Relaxed structures: Si2GeSn

Biaxial strain was applied to Si2GeSn in the (0001) plane. Positive strain is tensile. Indices refer to the conventional cell of the ordered crystal (P-6m2). The atoms and the rest of the lattice relaxed, so that the only stress is the imposed one.

Si2GeSn (P-6m2), -1.2% biaxial strain in the (0001) plane, relaxed in PBEsol (GPAW):
{"group": "P-6m2", "cell": {"a": 4.004, "c": 13.525}, "sites": [["Ge", "2i", "2/3", "1/3", 0.4102], ["Si", "2g", 0, 0, 0.1395], ["Si", "2h", "1/3", "2/3", 0.088], ["Sn", "2g", 0, 0, 0.3307]]}

Si2GeSn (P-6m2), +1.2% biaxial strain in the (0001) plane, relaxed in PBEsol (GPAW):
{"group": "P-6m2", "cell": {"a": 4.102, "c": 13.384}, "sites": [["Ge", "2i", "2/3", "1/3", 0.4088], ["Si", "2g", 0, 0, 0.1389], ["Si", "2h", "1/3", "2/3", 0.089], ["Sn", "2g", 0, 0, 0.3326]]}

Si2GeSn (P-6m2), +2.4% biaxial strain in the (0001) plane, relaxed in PBEsol (GPAW):
{"group": "P-6m2", "cell": {"a": 4.15, "c": 13.32}, "sites": [["Ge", "2i", "2/3", "1/3", 0.408], ["Si", "2g", 0, 0, 0.1387], ["Si", "2h", "1/3", "2/3", 0.0895], ["Sn", "2g", 0, 0, 0.3335]]}

Si2GeSn (P-6m2), +2.4% biaxial strain in the (0001) plane, other dimensions held, relaxed in PBEsol (GPAW):
{"group": "P-6m2", "cell": {"a": 4.15, "c": 13.451}, "sites": [["Ge", "2i", "2/3", "1/3", 0.4084], ["Si", "2g", 0, 0, 0.1393], ["Si", "2h", "1/3", "2/3", 0.0891], ["Sn", "2g", 0, 0, 0.3334]]}
